Relaxed structures: ZnMoO4

In ZnMoO4, one Zn atom in 4 was replaced by Cu, Ga or In. All runs used one cell of 24 atoms, in which the atoms and the lattice relaxed.

ZnMoO4 (P2/c), relaxed in r2SCAN+rVV10:
{"group": "P2/c", "cell": {"a": 4.66, "b": 5.708, "c": 4.86, "beta": 90.03}, "sites": [["Mo", "2f", 0.5, 0.3099, 0.75], ["O", "4g", 0.2439, 0.1215, 0.5944], ["O", "4g", 0.2815, 0.395, 0.0604], ["Zn", "2e", 0, 0.186, 0.25]]}

Cu substituting for Zn in ZnMoO4 (P2/c), 1 in 4, spin-polarized, relaxed in r2SCAN:
24
Lattice="-4.6219 0 -4.8082 4.7149 0 -4.8787 -4.6684 -5.7749 0.0353" pbc="T T T"
Mo -2.253 -3.99 -8.458
Zn 0.098 -1.101 -8.477
O -5.716 -4.998 -7.602
O -1.238 -2.279 -7.545
O -3.267 -3.5 -6.954
O 1.207 -0.734 -6.827
Mo -2.281 -1.801 -6.056
Cu -4.61 -4.76 -6.019
O -1.091 -0.734 -5.281
O 3.575 -0.707 -5.293
O -5.953 -3.5 -5.084
O -1.256 -3.489 -5.104
O 1.354 -2.279 -4.564
O -3.296 -2.277 -4.537
O -3.505 -4.998 -4.436
O -8.162 -5.068 -4.338
Mo -2.299 -3.955 -3.615
Zn 0.018 -1.101 -3.631
O -5.773 -5.068 -2.822
O -1.303 -2.277 -2.693
O -3.343 -3.489 -2.126
O 1.163 -0.707 -2.007
Zn -4.657 -4.684 -1.176
Mo -2.318 -1.801 -1.174

Cu substituting for Zn in ZnMoO4 (P2/c), 1 in 4, spin-polarized, relaxed in PBEsol:
24
Lattice="-4.6064 0 -4.8083 4.6926 0 -4.8726 -4.6495 -5.7465 0.0321" pbc="T T T"
Mo -2.249 -3.957 -8.455
Zn 0.09 -1.076 -8.469
O -5.691 -4.979 -7.609
O -1.239 -2.273 -7.553
O -3.265 -3.484 -6.938
O 1.192 -0.726 -6.813
Mo -2.276 -1.807 -6.053
Cu -4.596 -4.75 -6.018
O -1.084 -0.726 -5.288
O 3.564 -0.702 -5.294
O -5.927 -3.484 -5.099
O -1.255 -3.468 -5.117
O -3.286 -2.267 -4.522
O 1.347 -2.273 -4.548
O -3.5 -4.979 -4.428
O -8.138 -5.044 -4.334
Mo -2.292 -3.923 -3.614
Zn 0.018 -1.076 -3.632
O -5.746 -5.044 -2.83
O -1.299 -2.267 -2.706
O -3.33 -3.468 -2.112
O 1.15 -0.702 -1.999
Zn -4.639 -4.678 -1.178
Mo -2.308 -1.807 -1.176

Cu substituting for Zn in ZnMoO4 (P2/c), 1 in 4, spin-polarized, relaxed in r2SCAN+rVV10:
24
Lattice="-4.6117 0 -4.8087 4.6872 0 -4.8626 -4.6494 -5.7367 0.0269" pbc="T T T"
Zn 0.08 -1.08 -8.462
Mo -2.259 -3.965 -8.449
O -5.702 -4.978 -7.604
O -1.242 -2.265 -7.539
O -3.273 -3.476 -6.944
O 1.189 -0.72 -6.813
Cu -4.602 -4.738 -6.018
Mo -2.284 -1.787 -6.049
O -1.095 -0.72 -5.277
O 3.553 -0.689 -5.281
O -5.931 -3.476 -5.092
O -1.256 -3.465 -5.103
O 1.336 -2.265 -4.551
O -3.297 -2.264 -4.53
O -3.502 -4.978 -4.432
O -8.138 -5.045 -4.342
Mo -2.296 -3.933 -3.613
Zn 0.014 -1.08 -3.627
O -5.754 -5.045 -2.831
O -1.296 -2.264 -2.696
O -3.337 -3.465 -2.124
O 1.153 -0.689 -1.999
Zn -4.64 -4.663 -1.182
Mo -2.308 -1.787 -1.177

Ga substituting for Zn in ZnMoO4 (P2/c), 1 in 4, relaxed in r2SCAN:
24
Lattice="-4.6249 0 -4.8828 4.6476 0 -4.8873 -4.6363 -5.6957 0.0023" pbc="T T T"
Mo -2.298 -3.93 -8.548
Zn 0.002 -1.046 -8.537
O -5.716 -4.992 -7.742
O -1.319 -2.275 -7.617
O -3.368 -3.506 -6.987
O 1.11 -0.642 -6.833
Ga -4.622 -4.703 -6.104
Mo -2.307 -1.77 -6.096
O 3.523 -0.692 -5.351
O -1.082 -0.642 -5.379
O -5.877 -3.506 -5.221
O -1.276 -3.425 -5.162
O 1.347 -2.275 -4.596
O -3.319 -2.237 -4.58
O -3.528 -4.992 -4.466
O -8.141 -5.004 -4.414
Mo -2.31 -3.893 -3.663
Zn 0.026 -1.046 -3.675
O -5.751 -5.004 -2.907
O -1.3 -2.237 -2.745
O -3.343 -3.425 -2.163
O 1.13 -0.692 -1.979
Zn -4.633 -4.646 -1.219
Mo -2.312 -1.77 -1.229

Ga substituting for Zn in ZnMoO4 (P2/c), 1 in 4, relaxed in PBEsol:
24
Lattice="-4.6142 0 -4.8767 4.6417 0 -4.8857 -4.628 -5.6824 0.0045" pbc="T T T"
Mo -2.29 -3.91 -8.54
Zn 0.007 -1.038 -8.534
O -5.702 -4.98 -7.741
O -1.312 -2.269 -7.619
O -3.35 -3.487 -6.976
O 1.109 -0.644 -6.828
Ga -4.611 -4.695 -6.097
Mo -2.298 -1.778 -6.091
O 3.525 -0.693 -5.354
O -1.074 -0.644 -5.375
O -5.871 -3.487 -5.218
O -1.275 -3.415 -5.169
O 1.346 -2.269 -4.584
O -3.311 -2.238 -4.566
O -3.519 -4.98 -4.452
O -8.132 -4.991 -4.401
Mo -2.304 -3.873 -3.659
Zn 0.027 -1.038 -3.669
O -5.731 -4.991 -2.908
O -1.297 -2.238 -2.751
O -3.332 -3.415 -2.148
O 1.124 -0.693 -1.972
Zn -4.625 -4.643 -1.216
Mo -2.309 -1.778 -1.227

Ga substituting for Zn in ZnMoO4 (P2/c), 1 in 4, relaxed in r2SCAN+rVV10:
24
Lattice="-4.6122 0 -4.8735 4.6302 0 -4.8736 -4.6212 -5.6707 0" pbc="T T T"
Mo -2.295 -3.915 -8.529
Zn -0.002 -1.04 -8.517
O -5.701 -4.977 -7.725
O -1.313 -2.267 -7.602
O -3.363 -3.485 -6.971
O 1.103 -0.633 -6.82
Ga -4.61 -4.684 -6.092
Mo -2.303 -1.761 -6.084
O -1.081 -0.633 -5.364
O 3.511 -0.681 -5.335
O -5.857 -3.485 -5.213
O -1.27 -3.407 -5.153
O 1.336 -2.267 -4.582
O -3.316 -2.231 -4.569
O -3.519 -4.977 -4.459
O -8.119 -4.99 -4.408
Mo -2.304 -3.878 -3.655
Zn 0.025 -1.04 -3.667
O -5.732 -4.99 -2.902
O -1.292 -2.231 -2.741
O -3.337 -3.407 -2.157
O 1.124 -0.681 -1.976
Zn -4.619 -4.627 -1.218
Mo -2.304 -1.761 -1.226

In substituting for Zn in ZnMoO4 (P2/c), 1 in 4, relaxed in r2SCAN:
24
Lattice="-4.6952 0 -4.9098 4.7537 0 -4.9474 -4.7244 -5.7583 0.0188" pbc="T T T"
Zn 0.026 -1.106 -8.679
Mo -2.311 -3.942 -8.616
O -5.827 -5.099 -7.908
O -1.304 -2.255 -7.663
O -3.351 -3.439 -7.107
O 1.182 -0.715 -6.979
In -4.688 -4.751 -6.142
Mo -2.32 -1.795 -6.145
O 3.603 -0.703 -5.459
O -1.109 -0.715 -5.343
O -1.324 -3.487 -5.223
O -6.024 -3.439 -5.177
O 1.377 -2.255 -4.658
O -3.372 -2.299 -4.635
O -3.549 -5.099 -4.376
O -8.262 -5.009 -4.428
Mo -2.34 -3.93 -3.687
Zn 0.047 -1.106 -3.642
O -5.867 -5.009 -2.909
O -1.308 -2.299 -2.739
O -3.357 -3.487 -2.152
O 1.165 -0.703 -1.953
Zn -4.717 -4.66 -1.213
Mo -2.361 -1.795 -1.229

In substituting for Zn in ZnMoO4 (P2/c), 1 in 4, relaxed in PBEsol:
24
Lattice="-4.6817 0 -4.9015 4.7451 0 -4.9439 -4.7134 -5.7445 0.0212" pbc="T T T"
Zn 0.03 -1.094 -8.673
Mo -2.301 -3.921 -8.604
O -5.807 -5.087 -7.904
O -1.301 -2.25 -7.663
O -3.337 -3.423 -7.09
O 1.178 -0.721 -6.974
In -4.674 -4.741 -6.132
Mo -2.309 -1.802 -6.135
O 3.603 -0.702 -5.46
O -1.098 -0.721 -5.333
O -1.323 -3.478 -5.228
O -6.011 -3.423 -5.175
O -3.362 -2.299 -4.618
O 1.38 -2.25 -4.644
O -3.541 -5.087 -4.36
O -8.249 -4.994 -4.414
Mo -2.333 -3.909 -3.681
Zn 0.05 -1.094 -3.633
O -5.844 -4.994 -2.906
O -1.304 -2.299 -2.744
O -3.343 -3.478 -2.135
O 1.158 -0.702 -1.945
Zn -4.705 -4.661 -1.209
Mo -2.356 -1.802 -1.228

In substituting for Zn in ZnMoO4 (P2/c), 1 in 4, relaxed in r2SCAN+rVV10:
24
Lattice="-4.6813 0 -4.9008 4.7355 0 -4.9344 -4.7084 -5.7285 0.0168" pbc="T T T"
Zn 0.023 -1.095 -8.663
Mo -2.307 -3.925 -8.597
O -5.81 -5.082 -7.891
O -1.297 -2.246 -7.649
O -3.346 -3.416 -7.093
O 1.174 -0.705 -6.968
In -4.675 -4.724 -6.13
Mo -2.313 -1.784 -6.133
O 3.59 -0.689 -5.446
O -1.106 -0.705 -5.326
O -1.317 -3.468 -5.214
O -6.003 -3.416 -5.168
O -3.368 -2.291 -4.625
O 1.365 -2.246 -4.645
O -3.539 -5.082 -4.369
O -8.239 -4.994 -4.421
Mo -2.334 -3.912 -3.68
Zn 0.044 -1.095 -3.631
O -5.846 -4.994 -2.905
O -1.3 -2.291 -2.734
O -3.351 -3.468 -2.145
O 1.159 -0.689 -1.948
Zn -4.702 -4.643 -1.213
Mo -2.355 -1.784 -1.227
